Relaxed structures: C6H11NSe5

Hydrostatic pressure was applied to C6H11NSe5. The atoms and the lattice relaxed at each pressure.

C6H11NSe5 (P1), relaxed in HSE06+D3 (VASP):
23
Lattice="-2.2569 -0.3778 5.9099 9.319 -0.3221 -0.2742 -2.3333 5.8634 -2.746" pbc="T T T"
Se -0.595 5.708 -2.729
H -0.745 3.094 -1.093
H 6.481 4.651 -1.128
C 6.225 3.6 -1.001
H 5.402 3.519 -0.288
Se -1.586 2.998 0.113
H 2.72 3.511 0.241
Se 4.697 0.724 0.98
C 2.904 0.513 1.229
Se 3.072 4.456 1.318
H 1.077 2.356 1.432
C 1.466 2.237 2.438
C 2.25 0.917 2.544
C 2.455 3.34 2.834
H 1.627 0.084 2.872
H 4.503 2.66 2.916
H 1.973 4.071 3.481
H 4.036 0.575 3.565
N 3.219 1.204 3.641
Se -0.137 2.267 3.595
C 3.622 2.646 3.558
H 0.061 0.94 4.249
H 2.79 0.982 4.561

C6H11NSe5 (P1), relaxed in r2SCAN+D3(BJ)-ATM (our DFT code):
23
Lattice="-2.253 -0.3922 5.9366 9.192 -0.3264 -0.3174 -2.294 5.8063 -2.7628" pbc="T T T"
H -0.713 3.01 -1.113
H 6.402 4.623 -1.135
C 6.152 3.569 -1.025
H 5.329 3.466 -0.317
Se -1.516 2.958 0.121
H 2.651 3.447 0.207
Se 4.646 0.73 0.939
C 2.853 0.497 1.199
Se 3.039 4.398 1.269
H 0.999 2.339 1.432
C 1.411 2.209 2.427
C 2.194 0.885 2.518
H 1.57 0.049 2.839
C 2.408 3.309 2.817
H 4.459 2.627 2.921
Se -2.87 5.24 3.158
H 1.935 4.057 3.45
H 3.974 0.526 3.565
N 3.161 1.165 3.627
Se -0.175 2.234 3.629
C 3.572 2.613 3.551
H 0.028 0.891 4.267
H 2.718 0.949 4.545

C6H11NSe5 (P1), at 2 GPa, relaxed in HSE06+D3 (VASP):
23
Lattice="-2.1577 -0.3972 5.7892 8.7828 -0.373 -0.319 -2.2241 5.6285 -2.7206" pbc="T T T"
H -0.644 2.852 -1.13
H 6.127 4.535 -1.093
C 5.889 3.48 -0.975
H 5.071 3.381 -0.26
Se -1.381 2.91 0.143
H 2.375 3.372 0.098
Se 4.57 0.657 0.965
C 2.784 0.4 1.161
Se 2.926 4.231 1.166
H 0.909 2.182 1.299
C 1.282 2.08 2.312
C 2.074 0.774 2.448
C 2.259 3.186 2.706
H 1.461 -0.075 2.751
H 4.295 2.509 2.846
Se -2.705 4.95 2.975
H 1.764 3.939 3.317
Se -0.338 2.115 3.432
H 3.815 0.431 3.539
C 3.402 2.504 3.467
N 2.997 1.072 3.566
H -0.089 0.827 4.155
H 2.547 0.865 4.48

C6H11NSe5 (P1), at 2 GPa, relaxed in rVV10 (our DFT code):
23
Lattice="-2.1498 -0.4171 5.8366 8.7499 -0.3782 -0.321 -2.2194 5.6411 -2.7626" pbc="T T T"
H -0.638 2.754 -1.156
H 6.117 4.558 -1.094
C 5.87 3.497 -0.982
H 5.049 3.393 -0.263
H 2.344 3.383 0.059
Se -1.337 2.905 0.164
Se 4.6 0.667 0.964
Se 2.949 4.245 1.135
C 2.783 0.386 1.162
H 0.884 2.196 1.302
C 1.269 2.082 2.316
C 2.053 0.757 2.449
C 2.254 3.188 2.722
H 1.43 -0.092 2.754
H 4.302 2.492 2.879
Se -2.699 4.907 2.947
H 1.763 3.962 3.32
Se -0.391 2.129 3.468
C 3.399 2.5 3.497
H 3.801 0.391 3.581
N 2.979 1.049 3.596
H -0.139 0.798 4.174
H 2.511 0.843 4.516

C6H11NSe5 (P1), at 2 GPa, relaxed in r2SCAN+D3(BJ) (our DFT code):
23
Lattice="-2.1546 -0.4034 5.788 8.7525 -0.3834 -0.3259 -2.2223 5.6045 -2.7282" pbc="T T T"
H -0.65 2.798 -1.156
H 6.109 4.516 -1.082
C 5.872 3.46 -0.975
H 5.057 3.349 -0.261
Se -1.354 2.885 0.139
H 2.358 3.339 0.079
Se 4.56 0.665 0.943
C 2.77 0.393 1.145
Se 2.911 4.213 1.138
H 0.882 2.179 1.298
C 1.266 2.068 2.305
C 2.056 0.757 2.432
H 1.441 -0.091 2.733
C 2.248 3.172 2.701
H 4.285 2.487 2.841
Se -2.719 4.908 2.944
H 1.761 3.932 3.308
H 3.794 0.399 3.54
Se -0.35 2.098 3.453
C 3.392 2.487 3.461
N 2.979 1.05 3.56
H -0.099 0.788 4.162
H 2.52 0.848 4.474

C6H11NSe5 (P1), at 2 GPa, relaxed in r2SCAN+D3(BJ)-ATM (our DFT code):
23
Lattice="-2.1621 -0.4043 5.7973 8.7759 -0.3815 -0.3289 -2.2256 5.6159 -2.731" pbc="T T T"
H -0.654 2.811 -1.155
H 6.123 4.524 -1.088
C 5.886 3.467 -0.981
H 5.071 3.356 -0.266
Se -1.361 2.894 0.138
H 2.37 3.343 0.083
Se 4.565 0.669 0.942
C 2.776 0.397 1.147
Se 2.916 4.221 1.143
H 0.886 2.184 1.303
C 1.272 2.072 2.31
C 2.063 0.762 2.435
H 1.449 -0.086 2.737
C 2.253 3.178 2.705
H 4.292 2.494 2.844
Se -2.727 4.922 2.955
H 1.766 3.936 3.314
H 3.802 0.406 3.542
Se -0.343 2.099 3.461
C 3.4 2.493 3.465
N 2.987 1.055 3.562
H -0.091 0.79 4.168
H 2.529 0.852 4.477

C6H11NSe5 (P1), at 4 GPa, relaxed in HSE06+D3 (VASP):
23
Lattice="-2.0924 -0.3927 5.6944 8.5474 -0.4048 -0.3036 -2.1906 5.517 -2.6914" pbc="T T T"
H -0.629 2.707 -1.156
C 5.737 3.409 -0.932
H -2.573 4.869 -0.745
H 4.923 3.31 -0.216
H 2.254 3.31 0.043
Se -1.305 2.848 0.147
Se 4.521 0.632 0.978
C 2.738 0.356 1.14
Se 2.863 4.138 1.105
H 0.852 2.111 1.236
C 1.211 2.017 2.254
C 2 0.717 2.408
C 2.185 3.12 2.649
H 1.391 -0.137 2.702
H 4.209 2.432 2.805
Se -2.615 4.792 2.864
H 1.688 3.88 3.248
Se -0.414 2.068 3.355
C 3.314 2.44 3.421
H 3.72 0.368 3.522
N 2.903 1.016 3.532
H -0.149 0.793 4.104
H 2.448 0.816 4.446

C6H11NSe5 (P1), at 4 GPa, relaxed in rVV10 (our DFT code):
23
Lattice="-2.0871 -0.4203 5.7306 8.5469 -0.4234 -0.2971 -2.2034 5.5737 -2.7382" pbc="T T T"
H -0.665 2.615 -1.197
C 5.734 3.452 -0.944
H -2.573 4.937 -0.762
H 4.919 3.348 -0.219
H 2.211 3.353 0.003
Se -1.269 2.894 0.147
Se 4.58 0.639 0.991
C 2.765 0.34 1.144
Se 2.87 4.178 1.079
H 0.84 2.107 1.228
C 1.208 2.01 2.25
C 2 0.699 2.407
H 1.388 -0.158 2.703
C 2.176 3.124 2.66
H 4.215 2.43 2.82
Se -2.596 4.781 2.822
H 1.672 3.894 3.253
Se -0.461 2.065 3.38
C 3.316 2.448 3.441
H 3.721 0.344 3.57
N 2.898 1.004 3.562
H -0.176 0.759 4.128
H 2.423 0.81 4.479

C6H11NSe5 (P1), at 4 GPa, relaxed in r2SCAN+D3(BJ) (our DFT code):
23
Lattice="-2.0865 -0.406 5.6751 8.542 -0.4237 -0.2961 -2.2039 5.521 -2.702" pbc="T T T"
H -0.672 2.639 -1.205
C 5.735 3.407 -0.928
H -2.573 4.887 -0.741
H 4.928 3.296 -0.206
H 2.227 3.305 0.019
Se -1.28 2.855 0.122
Se 4.535 0.634 0.97
C 2.747 0.345 1.128
Se 2.842 4.137 1.081
H 0.84 2.094 1.224
C 1.205 1.998 2.239
C 1.998 0.698 2.392
C 2.174 3.106 2.64
H 1.392 -0.156 2.684
H 4.2 2.416 2.784
Se -2.613 4.766 2.812
H 1.678 3.864 3.241
Se -0.424 2.043 3.358
C 3.312 2.429 3.406
H 3.711 0.344 3.528
N 2.896 1.001 3.525
H -0.15 0.753 4.104
H 2.432 0.809 4.439

C6H11NSe5 (P1), at 4 GPa, relaxed in r2SCAN+D3(BJ)-ATM (our DFT code):
23
Lattice="-2.0948 -0.4051 5.6875 8.5608 -0.421 -0.3021 -2.2049 5.5268 -2.7038" pbc="T T T"
H -0.664 2.662 -1.199
C 5.747 3.41 -0.935
H -2.58 4.887 -0.742
H 4.94 3.3 -0.214
H 2.235 3.307 0.024
Se -1.287 2.858 0.125
Se 4.537 0.637 0.966
C 2.748 0.349 1.129
Se 2.847 4.142 1.085
H 0.842 2.101 1.231
C 1.209 2.003 2.245
C 2.003 0.702 2.395
C 2.179 3.111 2.645
H 1.396 -0.152 2.687
H 4.206 2.421 2.79
Se -2.625 4.777 2.826
H 1.684 3.869 3.246
Se -0.417 2.045 3.368
C 3.317 2.433 3.411
H 3.717 0.348 3.53
N 2.902 1.004 3.528
H -0.145 0.753 4.11
H 2.437 0.812 4.442

C6H11NSe5 (P1), at 6 GPa, relaxed in HSE06+D3 (VASP):
23
Lattice="-2.025 -0.4026 5.5812 8.374 -0.4454 -0.2616 -2.1847 5.4825 -2.6741" pbc="T T T"
H -0.691 2.542 -1.216
C 5.623 3.383 -0.886
H -2.519 4.883 -0.746
H 4.818 3.284 -0.162
H 2.145 3.306 -0.006
Se -1.24 2.853 0.116
Se 4.513 0.608 1.007
C 2.731 0.318 1.124
Se 2.794 4.098 1.062
H 0.823 2.039 1.168
C 1.166 1.96 2.193
C 1.962 0.673 2.369
C 2.123 3.071 2.594
H 1.364 -0.188 2.657
H 4.14 2.386 2.743
Se -2.509 4.698 2.731
H 1.614 3.822 3.193
Se -0.466 2.027 3.274
C 3.252 2.401 3.366
H 3.658 0.334 3.508
N 2.842 0.985 3.498
H -0.186 0.768 4.049
H 2.381 0.797 4.41

C6H11NSe5 (P1), at 6 GPa, relaxed in rVV10 (our DFT code):
23
Lattice="-2.0216 -0.4245 5.6209 8.376 -0.4681 -0.2575 -2.1983 5.5599 -2.7153" pbc="T T T"
H -0.71 2.508 -1.241
C 5.616 3.434 -0.901
H -2.531 4.965 -0.762
H 4.809 3.324 -0.17
H 2.095 3.364 -0.039
Se -1.206 2.917 0.118
Se 4.579 0.611 1.03
Se 2.791 4.153 1.043
C 2.764 0.306 1.134
H 0.815 2.034 1.158
C 1.164 1.957 2.187
C 1.966 0.662 2.371
C 2.11 3.082 2.606
H 1.366 -0.202 2.662
Se -2.49 4.722 2.702
H 4.144 2.394 2.758
H 1.591 3.84 3.201
Se -0.514 2.025 3.292
C 3.251 2.421 3.386
N 2.837 0.983 3.532
H 3.66 0.321 3.563
H -0.208 0.75 4.088
H 2.353 0.803 4.445

C6H11NSe5 (P1), at 6 GPa, relaxed in r2SCAN+D3(BJ) (our DFT code):
23
Lattice="-2.0231 -0.4077 5.5726 8.3759 -0.46 -0.2583 -2.1956 5.4866 -2.6794" pbc="T T T"
H -0.712 2.524 -1.25
C 5.624 3.38 -0.884
H -2.524 4.897 -0.739
H 4.825 3.268 -0.155
H 2.126 3.3 -0.024
Se -1.22 2.856 0.095
Se 4.529 0.613 1.006
Se 2.777 4.102 1.044
C 2.741 0.313 1.119
H 0.816 2.028 1.162
C 1.162 1.948 2.184
C 1.962 0.66 2.36
H 1.366 -0.2 2.648
C 2.114 3.064 2.591
H 4.133 2.377 2.732
Se -2.509 4.69 2.701
H 1.606 3.814 3.191
Se -0.476 2.008 3.279
C 3.25 2.398 3.359
H 3.653 0.317 3.521
N 2.838 0.976 3.499
H -0.186 0.738 4.058
H 2.367 0.795 4.411

C6H11NSe5 (P1), at 6 GPa, relaxed in r2SCAN+D3(BJ)-ATM (our DFT code):
23
Lattice="-2.0262 -0.4101 5.5779 8.3856 -0.4598 -0.2596 -2.197 5.5006 -2.6825" pbc="T T T"
H -0.713 2.534 -1.249
C 5.63 3.389 -0.888
H -2.528 4.905 -0.743
H 4.83 3.278 -0.16
H 2.121 3.312 -0.021
Se -1.223 2.868 0.096
Se 4.532 0.612 1.005
Se 2.777 4.109 1.047
C 2.744 0.314 1.12
H 0.819 2.03 1.163
C 1.165 1.951 2.186
C 1.967 0.663 2.362
C 2.116 3.068 2.593
H 1.371 -0.197 2.65
H 4.137 2.383 2.732
Se -2.513 4.704 2.704
H 1.607 3.816 3.195
Se -0.475 2.008 3.279
C 3.254 2.403 3.361
H 3.658 0.322 3.522
N 2.843 0.98 3.5
H -0.181 0.743 4.065
H 2.373 0.799 4.412

C6H11NSe5 (P1), at 8 GPa, relaxed in HSE06+D3 (VASP):
23
Lattice="-1.9012 -0.4218 5.3666 8.1527 -0.5455 -0.1509 -2.2165 5.6146 -2.6425" pbc="T T T"
C 5.463 3.435 -0.797
H -2.47 5.034 -0.793
Se -1.139 3.016 0.017
H 4.682 3.343 -0.045
H 1.928 3.454 -0.038
H 0.831 1.939 1.027
Se 2.635 4.168 1.045
C 2.809 0.273 1.12
Se 4.596 0.55 1.129
C 1.128 1.891 2.068
C 1.959 0.641 2.301
C 2.012 3.043 2.515
Se -2.255 4.726 2.5
H 1.385 -0.235 2.581
H 4.033 2.383 2.618
Se -0.543 1.948 3.085
H 1.454 3.736 3.136
C 3.167 2.414 3.271
H 3.581 0.355 3.541
N 2.769 1.004 3.459
H -0.222 0.767 3.965
H -2.751 2.005 4.058
H 2.257 0.859 4.342

C6H11NSe5 (P1), at 8 GPa, relaxed in rVV10 (our DFT code):
23
Lattice="-1.9331 -0.4291 5.4697 8.1954 -0.5293 -0.1852 -2.2061 5.6237 -2.6832" pbc="T T T"
C 5.487 3.459 -0.837
H -2.493 5.052 -0.785
H 4.697 3.348 -0.09
H 1.954 3.45 -0.068
Se -1.125 3.02 0.059
Se 2.686 4.188 1.025
C 2.81 0.282 1.13
Se 4.625 0.587 1.11
H 0.813 1.962 1.059
C 1.132 1.91 2.1
C 1.957 0.642 2.322
C 2.029 3.062 2.545
H 1.373 -0.232 2.605
Se -2.308 4.728 2.553
H 4.064 2.391 2.674
Se -0.563 1.975 3.169
H 1.478 3.784 3.152
C 3.184 2.429 3.319
N 2.777 0.996 3.503
H 3.593 0.332 3.587
H -0.226 0.754 4.038
H -2.757 1.957 4.197
H 2.253 0.85 4.393

C6H11NSe5 (P1), at 8 GPa, relaxed in r2SCAN+D3(BJ) (our DFT code):
23
Lattice="-1.912 -0.4178 5.3825 8.1694 -0.5454 -0.162 -2.2186 5.5956 -2.644" pbc="T T T"
C 5.472 3.426 -0.804
H -2.481 5.026 -0.779
H 4.696 3.321 -0.051
H 1.937 3.437 -0.052
Se -1.13 3 0.013
H 0.822 1.936 1.034
Se 2.64 4.163 1.033
C 2.813 0.277 1.12
Se 4.605 0.567 1.121
C 1.127 1.887 2.072
C 1.959 0.635 2.301
C 2.011 3.04 2.52
Se -2.271 4.715 2.507
H 1.386 -0.24 2.58
H 4.033 2.377 2.624
Se -0.543 1.94 3.111
H 1.456 3.739 3.138
C 3.169 2.413 3.277
N 2.768 0.996 3.468
H 3.579 0.34 3.557
H -0.215 0.743 3.988
H -2.764 1.999 4.065
H 2.248 0.859 4.35

C6H11NSe5 (P1), at 8 GPa, relaxed in r2SCAN+D3(BJ)-ATM (our DFT code):
23
Lattice="-1.9177 -0.4195 5.3929 8.1847 -0.5437 -0.1653 -2.2202 5.6017 -2.6486" pbc="T T T"
C 5.482 3.429 -0.809
H -2.487 5.028 -0.781
H 4.706 3.322 -0.057
Se -1.134 3.004 0.015
H 1.939 3.439 -0.048
H 0.826 1.942 1.04
Se 2.645 4.166 1.035
C 2.812 0.278 1.121
Se 4.605 0.566 1.117
C 1.131 1.892 2.078
C 1.962 0.637 2.304
C 2.018 3.043 2.525
Se -2.284 4.724 2.515
H 1.387 -0.237 2.584
H 4.04 2.379 2.629
Se -0.541 1.942 3.115
H 1.466 3.744 3.144
C 3.176 2.414 3.282
N 2.774 0.997 3.47
H 3.584 0.34 3.557
H -0.211 0.747 3.992
H -2.767 2.007 4.076
H 2.256 0.857 4.353
